Relaxed structures: Al5P3As2

Films of Al5P3As2 with (010) faces were cut to different thicknesses. Each has the bulk's composition, and bare surfaces. Indices refer to the conventional cell of the ordered crystal (Cm). On the cubic axes of the simpler crystal in which P and As aren't told apart, (010) is of the type {110}. The in-plane lattice was held at the bulk's, and all atoms relaxed.

Al5P3As2 (Cm), relaxed in HSE06 (our DFT code):
{"group": "Cm", "cell": {"a": 13.027, "b": 3.93, "c": 9.625, "beta": 119.5}, "sites": [["Al", "2a", 0.102, 0.5, 0.4005], ["Al", "2a", 0.1934, 0, 0.7915], ["Al", "2a", 0.3055, 0.5, 0.2069], ["Al", "2a", 0.3997, 0, 0.5941], ["Al", "2a", 0.4992, 0.5, 0.007], ["As", "2a", 0.201, 0, 0.0511], ["As", "2a", 0.398, 0, 0.848], ["P", "2a", 0.0032, 0, 0.256], ["P", "2a", 0.0974, 0.5, 0.6446], ["P", "2a", 0.3005, 0.5, 0.4502]]}

Al5P3As2 (Cm), relaxed in PBEsol (GPAW):
{"group": "Cm", "cell": {"a": 13.03, "b": 3.931, "c": 9.627, "beta": 119.51}, "sites": [["Al", "2a", 0.1022, 0.5, 0.4005], ["Al", "2a", 0.1932, 0, 0.7912], ["Al", "2a", 0.3057, 0.5, 0.2071], ["Al", "2a", 0.3997, 0, 0.5939], ["Al", "2a", 0.4992, 0.5, 0.0072], ["As", "2a", 0.201, 0, 0.051], ["As", "2a", 0.398, 0, 0.8479], ["P", "2a", 0.0034, 0, 0.2564], ["P", "2a", 0.0973, 0.5, 0.6444], ["P", "2a", 0.3005, 0.5, 0.4503]]}

The (010) surface of Al5P3As2 (Cm), 3.9 Å film, relaxed in HSE06 (our DFT code):
20
Lattice="11.7918 0.0003 0 -2.6243 9.2578 0 0 0 14.9624" pbc="T T F"
As 10.298 0.558 6.154
As 6.293 6.06 6.166
P 4.98 2.363 6.412
P -0.164 4.272 6.398
P 1.1 7.953 6.445
Al 6.09 8.27 7.141
Al 10.07 2.739 7.187
Al 3.483 0.835 7.316
Al 4.771 4.518 7.254
Al -0.426 6.408 7.274
Al 8.066 5.464 7.646
Al 6.782 1.779 7.689
Al -2.437 9.147 7.709
Al 1.506 3.64 7.822
Al 2.862 7.368 7.776
P 8.308 3.324 8.517
P 9.564 6.992 8.55
P 4.42 8.902 8.564
As 1.709 1.431 8.796
As 3.09 5.186 8.808

The (010) surface of Al5P3As2 (Cm), 3.9 Å film, relaxed in PBEsol (GPAW):
20
Lattice="11.784 0.0015 0 -2.6216 9.2636 0 0 0 14.9624" pbc="T T F"
As 10.278 0.562 6.133
As 6.278 6.068 6.151
P 4.972 2.368 6.395
P -0.172 4.278 6.371
P 1.096 7.961 6.422
Al 10.072 2.738 7.207
Al 6.093 8.273 7.168
Al 3.489 0.832 7.335
Al 4.776 4.519 7.278
Al -0.416 6.409 7.29
Al 8.07 5.465 7.627
Al 6.787 1.778 7.673
Al -2.426 9.15 7.684
Al 1.512 3.64 7.795
Al 2.869 7.369 7.755
P 8.299 3.33 8.541
P 9.553 7.001 8.567
P 4.409 8.911 8.592
As 1.697 1.436 8.812
As 3.075 5.193 8.829

The (010) surface of Al5P3As2 (Cm), 3.9 Å film, relaxed in r2SCAN (our DFT code):
20
Lattice="11.7852 0.0012 0 -2.6221 9.2584 0 0 0 14.9624" pbc="T T F"
As 10.292 0.558 6.163
As 6.292 6.062 6.175
P 4.979 2.364 6.414
P -0.164 4.272 6.4
P 1.101 7.953 6.446
Al 6.086 8.271 7.138
Al 10.063 2.739 7.183
Al 4.768 4.521 7.248
Al 3.48 0.835 7.31
Al -0.426 6.408 7.269
Al 6.778 1.78 7.693
Al 8.062 5.465 7.652
Al -2.435 9.149 7.714
Al 1.504 3.641 7.825
Al 2.859 7.368 7.78
P 8.305 3.324 8.516
P 9.56 6.994 8.548
P 4.418 8.901 8.563
As 1.71 1.432 8.788
As 3.088 5.186 8.799

The (010) surface of Al5P3As2 (Cm), 5.9 Å film, relaxed in HSE06 (our DFT code):
30
Lattice="11.7918 0.0003 0 -2.6243 9.2578 0 0 0 16.9248" pbc="T T F"
As 10.473 0.485 6.239
As 6.59 5.995 6.239
P 5.278 2.262 6.358
P -0.059 4.224 6.357
P 1.296 7.865 6.363
Al 4.813 4.48 6.848
Al 3.522 0.834 6.865
Al 10.002 2.77 6.878
Al -0.466 6.444 6.895
Al 6.043 8.267 6.861
Al 11.543 0.04 8.462
As 1.774 1.457 8.462
Al 6.377 1.907 8.462
P 8.337 3.309 8.462
Al 1.014 3.817 8.462
As 3.098 5.144 8.462
Al 7.685 5.617 8.462
P 9.645 7.008 8.462
Al 2.408 7.521 8.462
P 4.406 8.857 8.462
Al 10.002 2.77 10.047
Al -0.466 6.444 10.03
Al 3.522 0.834 10.059
Al 4.813 4.48 10.077
Al 6.043 8.267 10.063
P 5.278 2.262 10.567
P -0.059 4.224 10.568
P 1.296 7.865 10.562
As 10.473 0.485 10.686
As 6.59 5.995 10.686

The (010) surface of Al5P3As2 (Cm), 5.9 Å film, relaxed in PBEsol (GPAW):
30
Lattice="11.784 0.0015 0 -2.6216 9.2636 0 0 0 16.9248" pbc="T T F"
As 10.478 0.483 6.22
As 6.601 5.997 6.221
P 5.288 2.259 6.34
P -0.05 4.225 6.337
P 1.306 7.866 6.344
Al 3.527 0.833 6.879
Al 10 2.771 6.89
Al 4.819 4.479 6.862
Al -0.461 6.447 6.907
Al 6.045 8.27 6.874
Al 11.51 0.045 8.462
As 1.756 1.463 8.462
Al 6.356 1.915 8.462
P 8.319 3.316 8.462
Al 0.988 3.829 8.462
As 3.083 5.153 8.462
Al 7.662 5.627 8.462
P 9.626 7.018 8.462
Al 2.388 7.536 8.462
P 4.392 8.869 8.462
Al 3.527 0.833 10.045
Al 10 2.771 10.035
Al -0.461 6.447 10.017
Al 4.819 4.479 10.063
Al 6.045 8.27 10.051
P 5.288 2.259 10.585
P -0.05 4.225 10.588
P 1.306 7.866 10.58
As 10.478 0.483 10.705
As 6.601 5.997 10.703

The (010) surface of Al5P3As2 (Cm), 5.9 Å film, relaxed in r2SCAN (our DFT code):
30
Lattice="11.7852 0.0012 0 -2.6221 9.2584 0 0 0 16.9248" pbc="T T F"
As 10.466 0.486 6.242
As 6.584 5.997 6.242
P 5.273 2.265 6.358
P -0.059 4.224 6.358
P 1.294 7.866 6.363
Al 4.809 4.483 6.842
Al 3.518 0.835 6.859
Al 9.995 2.769 6.871
Al -0.467 6.444 6.889
Al 6.04 8.268 6.854
Al 11.54 0.042 8.462
As 1.777 1.457 8.462
Al 6.375 1.906 8.462
P 8.336 3.308 8.462
Al 1.018 3.816 8.462
As 3.1 5.144 8.462
Al 7.683 5.616 8.462
P 9.642 7.009 8.462
Al 2.41 7.519 8.462
P 4.408 8.856 8.462
Al -0.467 6.444 10.036
Al 3.518 0.835 10.066
Al 9.995 2.769 10.054
Al 4.809 4.483 10.083
Al 6.04 8.268 10.071
P 5.273 2.265 10.567
P -0.059 4.224 10.567
P 1.294 7.866 10.562
As 10.466 0.486 10.683
As 6.584 5.997 10.683

The (010) surface of Al5P3As2 (Cm), 7.8 Å film, relaxed in HSE06 (our DFT code):
40
Lattice="11.7918 0.0003 0 -2.6243 9.2578 0 0 0 18.8872" pbc="T T F"
As 10.466 0.478 6.212
As 6.584 6.007 6.217
P -0.06 4.208 6.347
P 1.305 7.864 6.345
P 5.29 2.275 6.351
Al 3.586 0.817 6.955
Al 10.06 2.733 6.998
Al 4.866 4.475 6.951
Al -0.394 6.411 7.001
Al 6.098 8.253 6.984
Al 1.103 3.772 8.342
Al 7.774 5.585 8.329
Al 9.025 9.247 8.313
Al 6.44 1.902 8.372
Al 2.481 7.505 8.352
As 1.841 1.428 8.498
P 8.391 3.289 8.53
As 3.14 5.135 8.504
P 9.715 6.971 8.512
P 4.442 8.858 8.523
As 10.348 0.506 10.383
P 5.131 2.342 10.375
P -0.142 4.229 10.364
As 6.425 6.057 10.39
P 1.183 7.917 10.357
Al 9.689 2.876 10.535
Al -0.768 6.531 10.515
Al 5.687 8.401 10.545
Al 3.19 0.956 10.558
Al 4.441 4.618 10.574
Al 6.814 1.783 11.886
Al 1.514 3.624 11.903
Al 8.17 5.446 11.933
Al 2.852 7.362 11.889
Al -2.342 9.103 11.937
P 8.513 3.235 12.542
P -1.918 6.903 12.536
P 4.524 8.837 12.54
As 2 1.378 12.67
As 3.258 5.106 12.675

The (010) surface of Al5P3As2 (Cm), 7.8 Å film, relaxed in PBEsol (GPAW):
40
Lattice="11.784 0.0015 0 -2.6216 9.2636 0 0 0 18.8872" pbc="T T F"
As 10.466 0.477 6.192
As 6.59 6.011 6.199
P 5.299 2.273 6.332
P -0.056 4.209 6.324
P 1.313 7.865 6.324
Al 3.596 0.814 6.974
Al 10.063 2.731 7.02
Al 4.878 4.474 6.972
Al -0.383 6.412 7.021
Al 6.106 8.255 7.008
Al 1.09 3.778 8.334
Al 7.761 5.593 8.325
Al 2.471 7.515 8.347
Al 9.008 9.254 8.307
Al 6.428 1.907 8.37
As 1.831 1.432 8.503
P 8.376 3.295 8.539
As 3.129 5.143 8.509
P 9.701 6.979 8.519
P 4.431 8.869 8.532
P 1.173 7.926 10.348
As 10.332 0.512 10.378
P 5.119 2.346 10.368
P -0.15 4.236 10.356
As 6.412 6.065 10.384
Al 9.674 2.884 10.54
Al -0.775 6.538 10.517
Al 3.179 0.96 10.562
Al 4.427 4.622 10.58
Al 5.671 8.411 10.553
Al 6.82 1.781 11.866
Al 1.525 3.622 11.879
Al 8.178 5.446 11.913
Al 2.86 7.362 11.867
Al -2.325 9.105 11.915
P 8.516 3.234 12.563
P -1.904 6.904 12.555
P 4.525 8.841 12.563
As 2.009 1.378 12.689
As 3.263 5.108 12.695

The (010) surface of Al5P3As2 (Cm), 7.8 Å film, relaxed in r2SCAN (our DFT code):
40
Lattice="11.7852 0.0012 0 -2.6221 9.2584 0 0 0 18.8872" pbc="T T F"
As 10.461 0.479 6.218
As 6.58 6.008 6.223
P -0.059 4.208 6.348
P 1.304 7.865 6.347
P 5.285 2.276 6.353
Al 3.58 0.819 6.942
Al 4.86 4.478 6.938
Al 10.05 2.735 6.984
Al -0.398 6.413 6.988
Al 6.092 8.255 6.969
Al 1.107 3.771 8.342
Al 7.77 5.586 8.333
Al 9.023 9.25 8.317
Al 6.438 1.901 8.373
Al 2.483 7.503 8.352
As 1.843 1.428 8.49
P 8.389 3.288 8.526
As 3.142 5.135 8.497
P 9.711 6.973 8.507
P 4.444 8.857 8.517
As 10.345 0.506 10.391
P 5.13 2.343 10.38
P -0.138 4.227 10.37
As 6.425 6.058 10.397
P 1.185 7.917 10.362
Al 9.686 2.874 10.535
Al -0.766 6.53 10.514
Al 5.689 8.401 10.545
Al 3.189 0.956 10.554
Al 4.441 4.621 10.57
Al 6.806 1.784 11.9
Al 1.511 3.625 11.918
Al 8.161 5.448 11.945
Al 2.847 7.363 11.903
Al -2.344 9.106 11.949
P 8.507 3.236 12.541
P -1.918 6.905 12.535
P 4.522 8.838 12.539
As 1.998 1.378 12.664
As 3.257 5.108 12.669
